Relaxed structures: ThBiTe

In ThBiTe, every Bi atom was replaced by As, In or Sb. Each began in the structure of ThBiTe, and the atoms and the lattice relaxed within its symmetry.

ThBiTe (P4/nmm), relaxed in r2SCAN (our DFT code):
{"group": "P4/nmm", "origin": 2, "cell": {"a": 4.526, "c": 9.235}, "sites": [["Bi", "2a", 0.25, 0.75, 0], ["Te", "2c", 0.25, 0.25, 0.3683], ["Th", "2c", 0.25, 0.25, 0.7259]]}

ThBiTe (P4/nmm), relaxed in PBEsol (our DFT code):
{"group": "P4/nmm", "origin": 2, "cell": {"a": 4.462, "c": 9.086}, "sites": [["Bi", "2a", 0.25, 0.75, 0], ["Te", "2c", 0.25, 0.25, 0.3652], ["Th", "2c", 0.25, 0.25, 0.7218]]}

ThBiTe (P4/nmm), relaxed in AM05 (VASP):
{"group": "P4/nmm", "origin": 2, "cell": {"a": 4.462, "c": 9.088}, "sites": [["Bi", "2a", 0.25, 0.75, 0], ["Te", "2c", 0.25, 0.25, 0.365], ["Th", "2c", 0.25, 0.25, 0.7221]]}

ThAsTe (P4/nmm), relaxed in r2SCAN (our DFT code):
{"group": "P4/nmm", "origin": 2, "cell": {"a": 4.338, "c": 8.841}, "sites": [["As", "2a", 0.25, 0.75, 0], ["Te", "2c", 0.25, 0.25, 0.3714], ["Th", "2c", 0.25, 0.25, 0.7599]]}

ThAsTe (P4/nmm), relaxed in PBEsol (our DFT code):
{"group": "P4/nmm", "origin": 2, "cell": {"a": 4.253, "c": 8.779}, "sites": [["As", "2a", 0.25, 0.75, 0], ["Te", "2c", 0.25, 0.25, 0.3725], ["Th", "2c", 0.25, 0.25, 0.7563]]}

ThInTe (P4/nmm), relaxed in PBEsol (our DFT code):
{"group": "P4/nmm", "origin": 2, "cell": {"a": 4.329, "c": 9.104}, "sites": [["In", "2a", 0.25, 0.75, 0], ["Te", "2c", 0.25, 0.25, 0.3632], ["Th", "2c", 0.25, 0.25, 0.7194]]}

ThInTe (P4/nmm), held on the lattice of ThBiTe, relaxed in r2SCAN (our DFT code):
{"group": "P4/nmm", "origin": 2, "cell": {"a": 4.526, "c": 9.235}, "sites": [["In", "2a", 0.25, 0.75, 0], ["Te", "2c", 0.25, 0.25, 0.3638], ["Th", "2c", 0.25, 0.25, 0.7212]]}

ThInTe (P4/nmm), held on the lattice of ThBiTe, relaxed in PBEsol (our DFT code):
{"group": "P4/nmm", "origin": 2, "cell": {"a": 4.462, "c": 9.086}, "sites": [["In", "2a", 0.25, 0.75, 0], ["Te", "2c", 0.25, 0.25, 0.3591], ["Th", "2c", 0.25, 0.25, 0.7175]]}
